Tetragonal MgGa2Se4 from first principles

This crystal was derived from ZnGa2Se4 (P-42m) by replacing Zn by Mg.

How was it computed?
HSE06: hybrid DFT (our DFT code), gave the structure
G0W0@r2SCAN: many-body GW (VASP), at the HSE06 geometry
r2SCAN: meta-GGA DFT (our DFT code), relaxed for itself

Computing times, on virtual CPUs of a shared AMD EPYC server
Method | k-points | One run
HSE06 (our DFT code) | 5×5×4 | 81 s on 2 CPUs
r2SCAN (our DFT code) | 5×5×4 | 48 s on 1 CPU
r2SCAN+D3(BJ) (VASP) | 5×5×4 | not given
TM (VASP) | 5×5×4 | not given
HISS (our DFT code) | 3×3×3 | 67 s on 1 CPU
G0W0@r2SCAN (VASP) | 3×3×3 | not given
evGW0@r2SCAN (VASP) | 2×2×2 | not given
One run is the wall time to compute the 7-atom cell from scratch, at fixed geometry with those k-points, plus any analysis of its bands, orbitals and charges, which differs between methods. Semilocal runs correct the energies, forces and stresses of HISS (our DFT code) for a coarse k-mesh, and a single run's time leaves them out.

The G0W0@r2SCAN gap is rough, as its basis and k-mesh aren't fully converged.

Where are the atoms?
The crystal is tetragonal (P-42m). Its primitive cell in POSCAR format:
MgGa2Se4
1.0
5.4912 0 0
0 5.4912 0
0 0 5.936
Mg Ga Se
1 2 4
Direct
0 0 0
0.5 0 0.5
0 0.5 0.5
0.2681 0.2681 0.254
0.2681 0.7319 0.746
0.7319 0.7319 0.254
0.7319 0.2681 0.746

Mg has 4 Se at 2.57 Å; Ga has 4 Se at 2.43 Å.

What does the calculation predict?
Property | HSE06 | G0W0@r2SCAN | r2SCAN
Band gap (eV) | 2.22 | 2.72 | 1.74
Formation energy (eV/atom) | −0.906 | n/a | −0.920
Volume per atom (Å³) | 25.57 | n/a | 25.40
Harmonic-mean electron mass (m_e) | n/a | n/a | 0.181

In HSE06 the gap is nearly direct. The self-consistent evGW0@r2SCAN in the program VASP gives a band gap of 2.77 eV.

What has been measured?
A sample of this composition has been made, with a cell that fits I-4 (Wang et al., 2022).

What is known of its stability?
At 0 K, HSE06 finds no imaginary vibration at the zone centre.